Crystal record: Hf2Si3N5 (I4/mmm)

This crystal was built from Hf2Ti3N5 (I4/mmm; itself made from TiN by substitution) by replacing Ti by Si.

Our DFT code relaxed the cell in PBEsol, with our DFT code's soft PAW datasets, plane waves to 420 eV, Gaussian smearing of 0.1 eV. A copy was also relaxed with the machine-learned potential PET-OMat-S.

Computing times, on virtual CPUs of a shared Intel Xeon (Granite Rapids) server
Method | k-points | One run
PBEsol (our DFT code) | 12×12×12 | 2.3 min on 1 CPU
rSCAN (VASP) | 12×12×12 | not given
PET-OMat-S | n/a | under 1 s on 1 CPU
One run is the wall time to compute the 10-atom cell from scratch, at fixed geometry with those k-points, plus any analysis of its bands, orbitals and charges, which differs between methods.

An atom moved by 0.9 Å as the cell relaxed, so its bonds may not be those that it was built with. A machine-learned potential finds that this structure, once disturbed, distorts and gains at least 265 meV per atom. The density of states is a broadened average over interpolated bands, and can be 20% or more from the value at the Fermi level itself.

data_Hf2Si3N5
_symmetry_space_group_name_H-M 'I4/mmm'
_symmetry_Int_Tables_number 139
_cell_length_a 2.918
_cell_length_b 2.918
_cell_length_c 23.902
_cell_angle_alpha 90
_cell_angle_beta 90
_cell_angle_gamma 90
loop_
_atom_site_label
_atom_site_fract_x
_atom_site_fract_y
_atom_site_fract_z
N1 0 0 0.077
N2 0 0 0.3382
N3 0 0 0.5
Si1 0 0 0
Si2 0 0 0.4105
Hf1 0 0 0.196

At 0 K, PET-OMat-S finds it unstable, with imaginary vibration at the zone centre (down to 314i cm⁻¹).

Property | Method and value
Formation energy (eV/atom) | PBEsol gives −0.704, PET-OMat-S gives −0.605
Volume per atom (Å³) | PBEsol gives 10.18, PET-OMat-S gives 10.42
Density of states at E_F (states/eV per atom) | PBEsol gives 0.22

It has no band gap in PBEsol.